Monoclinic Nb2SeS3Br4 from first principles

Nb2SeS3Br4 was modelled from NbSe2Br2 (C2/m) by replacing 75% of the Se by S in an ordered pattern.

How was it computed?
PBE+D3(BJ): plane-wave DFT (our DFT code), gave the structure
SCAN: meta-GGA DFT (VASP), at the PBE+D3(BJ) geometry

Computing times, on virtual CPUs of a shared Intel Xeon (Granite Rapids) server
Method | k-points | One run
PBE+D3(BJ) (our DFT code) | 5×5×4 | 2.2 min on 1 CPU
SCAN (VASP) | 5×5×4 | not given
One run is the wall time to compute the 10-atom cell from scratch, at fixed geometry with those k-points, plus any analysis of its bands, orbitals and charges, which differs between methods.

The formation energy's elemental references include the Br2 molecule and the S8 molecule.

Where are the atoms?
data_Nb2SeS3Br4
_symmetry_space_group_name_H-M 'Cm'
_symmetry_Int_Tables_number 8
_cell_length_a 6.573
_cell_length_b 11.437
_cell_length_c 6.825
_cell_angle_alpha 90
_cell_angle_beta 110
_cell_angle_gamma 90
loop_
_atom_site_label
_atom_site_fract_x
_atom_site_fract_y
_atom_site_fract_z
S1 0.1376 0 0.3171
S2 0.3278 0 0.1383
Se1 0.6495 0 0.8516
S3 0.8756 0 0.6833
Br1 0.2331 0.2042 0.7633
Br2 0.2704 0.2951 0.2405
Nb1 0.0013 0.1261 0.001

What is known of its stability?
At 0 K, PBE+D3(BJ) finds no imaginary vibration at the zone centre. Its PBE+D3(BJ) energy of mixing from NbSe2Br2 and NbS2Br2 in the C2/m structure is +4 meV/atom.

What does the calculation predict?
Property | PBE+D3(BJ) | SCAN
Band gap (eV) | 1.10 | 1.36
Formation energy (eV/atom) | −0.994 | n/a
Volume per atom (Å³) | 24.11 | n/a
Bulk modulus (GPa) | 26 | n/a
Harmonic-mean electron mass (m_e) | 1.290 | 1.298

In PBE+D3(BJ) the gap is nearly direct; the valence edge is mainly Nb d and Br p; the conduction edge is mainly Nb d and S p.